Trigonal ZnNbF6 from first principles

The starting structure is a calculated one from the Alexandria database (agm002149057).

We optimised the atoms and lattice with plane-wave r2SCAN in our DFT code, keeping the symmetry. For comparison we relaxed it with PBEsol (our DFT code), the machine-learned potential PET-MAD-S 1.6 and r2SCAN+rVV10 (our DFT code).

Computing times, on virtual CPUs of a shared AMD EPYC server
Method | k-points | One run
r2SCAN (our DFT code) | 9×9×9 | 67 s on 1 CPU
r2SCAN (VASP) | 9×9×9 | not given
PBEsol (our DFT code) | 9×9×9 | 48 s on 1 CPU
MVS (VASP) | 9×9×9 | not given
r2SCAN+rVV10 (our DFT code) | 9×9×9 | 72 s on 2 CPUs
PET-MAD-S 1.6 | n/a | under 1 s on 1 CPU
One run is the wall time to compute the 8-atom cell from scratch, at fixed geometry with those k-points, plus any analysis of its bands, orbitals and charges, which differs between methods.

The density of states is a broadened average over interpolated bands, and can be 20% or more from the value at the Fermi level itself.

Property | Method and value
Formation energy (eV/atom) | r2SCAN gives −2.934, PBEsol gives −2.674, PET-MAD-S 1.6 gives −2.969, r2SCAN+rVV10 gives −2.960
Volume per atom (Å³) | r2SCAN gives 13.40, PBEsol gives 13.94, PET-MAD-S 1.6 gives 13.28, r2SCAN+rVV10 gives 12.75
Bulk modulus (GPa) | PBEsol gives 18, PET-MAD-S 1.6 gives 26
Density of states at E_F (states/eV per atom) | r2SCAN gives 1.56, PBEsol gives 1.70, r2SCAN+rVV10 gives 1.45
Shear modulus (GPa) | PBEsol gives 19, PET-MAD-S 1.6 gives 25
Debye temperature from elasticity (K) | PBEsol gives 295, PET-MAD-S 1.6 gives 333
Highest phonon at Γ (cm⁻¹) | PBEsol gives 606, PET-MAD-S 1.6 gives 634

It has no band gap in r2SCAN, and the states at the Fermi level are mainly Nb d. The hybrid HSE06 in our DFT code has no result, as its electronic state failed the program's own checks. The hybrid HSE06 in the program VASP has no result, as it failed a test of convergence.

At 0 K, PBEsol finds no imaginary vibration at the zone centre.

Trigonal, R-3 (No. 148, hexagonal axes), with a = 5.121 Å, c = 14.159 Å
F 18f (0.0048, 0.3742, 0.2495)
Zn 3a (0, 0, 0)
Nb 3b (0, 0, 1/2)